Relaxed structures: In6N5P

In In6N5P, one In atom in 24 (site 2 of 6) was replaced by Zn or Sn. All runs used one cell of 48 atoms, in which the atoms and the lattice relaxed.

Zn substituting for In (site 2 of 6) in In6N5P (P3m1), 1 in 24, relaxed in PBEsol:
{"group": "P3m1", "cell": {"a": 7.181, "c": 17.928}, "sites": [["In", "1a", 0, 0, 0.3585], ["In", "1a", 0, 0, 0.6744], ["In", "1c", "2/3", "1/3", 0.1407], ["In", "1c", "2/3", "1/3", 0.5169], ["In", "1c", "2/3", "1/3", 0.8312], ["In", "3d", 0.0007, 0.5004, 0.6753], ["In", "3d", 0.0015, 0.5007, 0.3584], ["In", "3d", 0.0023, 0.5011, 0.9846], ["In", "3d", 0.1645, 0.3289, 0.1373], ["In", "3d", 0.165, 0.3299, 0.8343], ["In", "3d", 0.1668, 0.3335, 0.5166], ["N", "1a", 0, 0, 0.103], ["N", "1a", 0, 0, 0.4776], ["N", "1a", 0, 0, 0.7935], ["N", "1c", "2/3", "1/3", 0.6365], ["N", "1c", "2/3", "1/3", 0.9516], ["N", "3d", 0.0014, 0.5007, 0.7951], ["N", "3d", 0.1609, 0.3218, 0.9544], ["N", "3d", 0.1669, 0.3337, 0.636], ["N", "3d", 0.5, 0.0001, 0.4775], ["N", "3d", 0.5003, 0.0005, 0.1073], ["P", "1c", "2/3", "1/3", 0.2859], ["P", "3d", 0.1664, 0.3328, 0.2845], ["Zn", "1a", 0, 0, 0.9864]]}

Sn substituting for In (site 2 of 6) in In6N5P (P3m1), 1 in 24, relaxed in PBEsol:
{"group": "P3m1", "cell": {"a": 7.239, "c": 17.865}, "sites": [["In", "1a", 0, 0, 0.3584], ["In", "1a", 0, 0, 0.6714], ["In", "1c", "2/3", "1/3", 0.1457], ["In", "1c", "2/3", "1/3", 0.5149], ["In", "1c", "2/3", "1/3", 0.8287], ["In", "3d", 0.0006, 0.5003, 0.3576], ["In", "3d", 0.1663, 0.3326, 0.828], ["In", "3d", 0.1669, 0.3338, 0.515], ["In", "3d", 0.1678, 0.3357, 0.145], ["In", "3d", 0.5, 0, 0.6721], ["In", "3d", 0.5016, 0.0032, 0.9871], ["N", "1a", 0, 0, 0.1046], ["N", "1a", 0, 0, 0.4784], ["N", "1a", 0, 0, 0.7935], ["N", "1c", "2/3", "1/3", 0.6364], ["N", "1c", "2/3", "1/3", 0.9506], ["N", "3d", 0.0001, 0.5001, 0.4778], ["N", "3d", 0.0005, 0.5003, 0.7944], ["N", "3d", 0.1622, 0.3244, 0.9519], ["N", "3d", 0.1668, 0.3336, 0.6363], ["N", "3d", 0.5001, 0.0003, 0.1082], ["P", "1c", "2/3", "1/3", 0.2881], ["P", "3d", 0.166, 0.3321, 0.2874], ["Sn", "1a", 0, 0, 0.9867]]}
